Relaxed structures: SrCl2

Superlattices of SrCl2 and PbCl2 were built with (111) interfaces. Each has n planes of Sr and then n of Pb, and n was varied. Each stands free: its atoms and lattice relaxed, so the two kinds of layer share one in-plane lattice. The two pure crystals are given unstrained, in the same structure.

SrCl2 (Fm-3m), relaxed in PBEsol (VASP):
{"group": "Fm-3m", "cell": {"a": 6.914}, "sites": [["Cl", "8c", 0.25, 0.25, 0.25], ["Sr", "4a", 0, 0, 0]]}

SrPbCl4 (R-3m), 1 + 1 superlattice, relaxed in PBEsol (VASP):
{"group": "R-3m", "cell": {"a": 4.896, "c": 23.896}, "sites": [["Cl", "6c", 0, 0, 0.1251], ["Cl", "6c", 0, 0, 0.3749], ["Pb", "3a", 0, 0, 0], ["Sr", "3b", 0, 0, 0.5]]}

SrPbCl4 (R-3m), 1 + 1 superlattice, relaxed in r2SCAN (VASP):
{"group": "R-3m", "cell": {"a": 4.952, "c": 24.18}, "sites": [["Cl", "6c", 0, 0, 0.1251], ["Cl", "6c", 0, 0, 0.3749], ["Pb", "3a", 0, 0, 0], ["Sr", "3b", 0, 0, 0.5]]}

SrPbCl4 (R-3m), 1 + 1 superlattice, relaxed in LDA (SIESTA):
{"group": "R-3m", "cell": {"a": 4.841, "c": 23.652}, "sites": [["Cl", "6c", 0, 0, 0.1255], ["Cl", "6c", 0, 0, 0.3754], ["Pb", "3a", 0, 0, 0], ["Sr", "3b", 0, 0, 0.5]]}

SrPbCl4 (R-3m), 2 + 2 superlattice, relaxed in PBEsol (VASP):
{"group": "R-3m", "cell": {"a": 4.895, "c": 47.859}, "sites": [["Cl", "6c", 0, 0, 0.0624], ["Cl", "6c", 0, 0, 0.1875], ["Cl", "6c", 0, 0, 0.3125], ["Cl", "6c", 0, 0, 0.4375], ["Pb", "6c", 0, 0, 0.1249], ["Sr", "6c", 0, 0, 0.375]]}

SrPbCl4 (R-3m), 2 + 2 superlattice, relaxed in r2SCAN (VASP):
{"group": "R-3m", "cell": {"a": 4.95, "c": 48.419}, "sites": [["Cl", "6c", 0, 0, 0.0625], ["Cl", "6c", 0, 0, 0.1875], ["Cl", "6c", 0, 0, 0.3125], ["Cl", "6c", 0, 0, 0.4376], ["Pb", "6c", 0, 0, 0.375], ["Sr", "6c", 0, 0, 0.125]]}

SrPbCl4 (R-3m), 2 + 2 superlattice, relaxed in LDA (SIESTA):
{"group": "R-3m", "cell": {"a": 4.839, "c": 47.361}, "sites": [["Cl", "6c", 0, 0, 0.063], ["Cl", "6c", 0, 0, 0.1875], ["Cl", "6c", 0, 0, 0.3125], ["Cl", "6c", 0, 0, 0.438], ["Pb", "6c", 0, 0, 0.3753], ["Sr", "6c", 0, 0, 0.1253]]}

PbCl2 (Fm-3m), relaxed in PBEsol (VASP):
{"group": "Fm-3m", "cell": {"a": 6.923}, "sites": [["Cl", "8c", 0.25, 0.25, 0.25], ["Pb", "4a", 0, 0, 0]]}

PbCl2 (Fm-3m), relaxed in LDA (SIESTA):
{"group": "Fm-3m", "cell": {"a": 6.862}, "sites": [["Cl", "8c", 0.25, 0.25, 0.25], ["Pb", "4a", 0, 0, 0]]}
